Relaxed structures: Ba2LiOsO6

The amount of Sr in Ba2LiOsO6 was varied, by putting it in place of one Ba atom in cells of 40 and 20 atoms. In each cell the atoms and the lattice relaxed.

Ba2LiOsO6 (Fm-3m), spin-polarized, relaxed in PBE (Quantum ESPRESSO):
{"group": "Fm-3m", "cell": {"a": 8.182}, "sites": [["Ba", "8c", 0.25, 0.25, 0.25], ["Li", "4b", 0, 0, 0.5], ["O", "24e", 0, 0, 0.2328], ["Os", "4a", 0, 0, 0]]}

Sr substituting for Ba in Ba2LiOsO6 (Fm-3m), 12.5% Sr, spin-polarized, relaxed in PBE (Quantum ESPRESSO):
{"group": "P-43m", "cell": {"a": 8.149}, "sites": [["Ba", "1a", 0, 0, 0], ["Ba", "3c", 0, 0.5, 0.5], ["Ba", "3d", 0, 0, 0.5], ["Li", "4e", 0.2541, 0.2541, 0.7459], ["O", "12i", 0.0186, 0.2518, 0.2518], ["O", "12i", 0.2533, 0.2533, 0.4858], ["Os", "4e", 0.2525, 0.2525, 0.2525], ["Sr", "1b", 0.5, 0.5, 0.5]]}

Sr substituting for Ba in Ba2LiOsO6 (Fm-3m), 25% Sr, spin-polarized, relaxed in PBE (Quantum ESPRESSO):
{"group": "P-4m2", "cell": {"a": 5.739, "c": 8.124}, "sites": [["Ba", "1a", 0, 0, 0], ["Ba", "1b", 0.5, 0.5, 0], ["Ba", "1d", 0, 0, 0.5], ["Li", "2g", 0, 0.5, 0.7435], ["O", "2g", 0, 0.5, 0.0201], ["O", "2g", 0, 0.5, 0.4882], ["O", "8l", 0.2361, 0.2671, 0.2551], ["Os", "2g", 0, 0.5, 0.2549], ["Sr", "1c", 0.5, 0.5, 0.5]]}
